Relaxed structures: Ag3In

In Ag3In, every In atom was replaced by Mg, Sn or Au. Each began in the structure of Ag3In, and the atoms and the lattice relaxed within its symmetry.

Ag3In (Pm-3m), relaxed in BLYP (VASP):
{"group": "Pm-3m", "cell": {"a": 4.37}, "sites": [["Ag", "3c", 0, 0.5, 0.5], ["In", "1a", 0, 0, 0]]}

Ag3In (Pm-3m), relaxed in RPBE (SIESTA):
{"group": "Pm-3m", "cell": {"a": 4.287}, "sites": [["Ag", "3c", 0, 0.5, 0.5], ["In", "1a", 0, 0, 0]]}

Ag3Mg (Pm-3m), relaxed in BLYP (VASP):
{"group": "Pm-3m", "cell": {"a": 4.247}, "sites": [["Ag", "3c", 0, 0.5, 0.5], ["Mg", "1a", 0, 0, 0]]}

Ag3Mg (Pm-3m), relaxed in RPBE (SIESTA):
{"group": "Pm-3m", "cell": {"a": 4.209}, "sites": [["Ag", "3c", 0, 0.5, 0.5], ["Mg", "1a", 0, 0, 0]]}

Ag3Sn (Pm-3m), relaxed in BLYP (VASP):
{"group": "Pm-3m", "cell": {"a": 4.403}, "sites": [["Ag", "3c", 0, 0.5, 0.5], ["Sn", "1a", 0, 0, 0]]}

Ag3Sn (Pm-3m), relaxed in RPBE (SIESTA):
{"group": "Pm-3m", "cell": {"a": 4.317}, "sites": [["Ag", "3c", 0, 0.5, 0.5], ["Sn", "1a", 0, 0, 0]]}

Ag3Au (Pm-3m), relaxed in BLYP (VASP):
{"group": "Pm-3m", "cell": {"a": 4.261}, "sites": [["Ag", "3c", 0, 0.5, 0.5], ["Au", "1a", 0, 0, 0]]}

Ag3Au (Pm-3m), relaxed in RPBE (SIESTA):
{"group": "Pm-3m", "cell": {"a": 4.186}, "sites": [["Ag", "3c", 0, 0.5, 0.5], ["Au", "1a", 0, 0, 0]]}

Ag3Au (Pm-3m), held on the lattice of Ag3In, relaxed in BLYP (VASP):
{"group": "Pm-3m", "cell": {"a": 4.37}, "sites": [["Ag", "3c", 0, 0.5, 0.5], ["Au", "1a", 0, 0, 0]]}

Ag3Au (Pm-3m), held on the lattice of Ag3In, relaxed in r2SCAN (our DFT code):
{"group": "Pm-3m", "cell": {"a": 4.185}, "sites": [["Ag", "3c", 0, 0.5, 0.5], ["Au", "1a", 0, 0, 0]]}

Ag3Au (Pm-3m), held on the lattice of Ag3In, relaxed in RPBE (SIESTA):
{"group": "Pm-3m", "cell": {"a": 4.286}, "sites": [["Ag", "3c", 0, 0.5, 0.5], ["Au", "1a", 0, 0, 0]]}
